Crystal record: Ir2CoPtSi2 (P3m1)

Ir2CoPtSi2 was built from Ir2CoNiSi2 (P3m1; itself made from Ni2Si by substitution) by replacing Ni by Pt.

How was it computed?
Our DFT code relaxed the cell in r2SCAN, with our DFT code's soft PAW datasets, plane waves to 500 eV, Gaussian smearing of 0.1 eV. That geometry also served for the hybrid HSE06 (our DFT code).

Computing times, on virtual CPUs of a shared AMD EPYC server
Method | k-points | One run
r2SCAN (our DFT code) | 9×9×3 | 2.9 min on 1 CPU
r2SCAN (GPAW) | 9×9×3 | not given
r2SCAN (our DFT code, second run) | 9×9×3 | 1.9 min on 1 CPU
HSE06 (our DFT code) | 9×9×3 | 90 s on 16 CPUs
HISS (our DFT code) | 9×9×3 | 2.3 min on 16 CPUs
One run is the wall time to compute the 12-atom cell from scratch, at fixed geometry with those k-points, plus any analysis of its bands, orbitals and charges, which differs between methods.

A machine-learned potential finds that this structure, once disturbed, distorts and gains at least 82 meV per atom. r2SCAN tends to overstate a metal's moments. HSE06 tends to make a metal's bands too wide and its moments too large, so a GGA is often nearer to measurement. The density of states is a broadened average over interpolated bands, and can be 20% or more from the value at the Fermi level itself. Bulk Ir2CoPtSi2 was computed with parallel spins. At its relaxed geometry under PBEsol, the lower of two antiparallel starts ends within 15 meV per magnetic atom, so the true order is left open. That test may not hold for r2SCAN, which finds much larger moments.

Where are the atoms?
The crystal is trigonal (P3m1). Its primitive cell in POSCAR format:
Ir2CoPtSi2
1.0
4.0246 0 0
-2.0123 3.4854 0
0 0 11.4088
Si Co Pt Ir
4 2 2 4
Direct
0.6667 0.3333 0.0881
0.3333 0.6667 0.4003
0.6667 0.3333 0.672
0.3333 0.6667 0.8557
0 0 0.2439
0.6667 0.3333 0.8872
0.3333 0.6667 0.1629
0 0 0.4706
0.6667 0.3333 0.3212
0 0 0.017
0.3333 0.6667 0.6163
0 0 0.7648

What is known of its stability?
At 0 K, the machine-learned potential PET-OMat-S finds it unstable, with imaginary vibration in a supercell of 48 atoms (down to 52i cm⁻¹).

What does the calculation predict?
Formation energy (eV/atom): r2SCAN gives −0.399
Spin moment per atom (μB): r2SCAN gives 0.22, HSE06 gives 0.33
Volume per atom (Å³): r2SCAN gives 13.34
Density of states within 0.4 eV of E_F (states/eV per atom): r2SCAN gives 0.40, HSE06 gives 0.25

It has no band gap in r2SCAN, and the states at the Fermi level are mainly Ir d and Co d. It has none in HSE06 or HISS either. Local-orbital optB88-vdW in the program SIESTA disagrees on the density of states within 0.4 eV of E_F, giving 0.65 states/eV per atom. Rev-vdW-DF2 in the program VASP disagrees on the density of states within 0.4 eV of E_F, giving 0.64 states/eV per atom. r2SCAN-L in the program VASP has no result, as it failed a test of convergence. PBEsol+DMFT in the program w2dynamics has no result, as its Monte Carlo chains stayed in different states.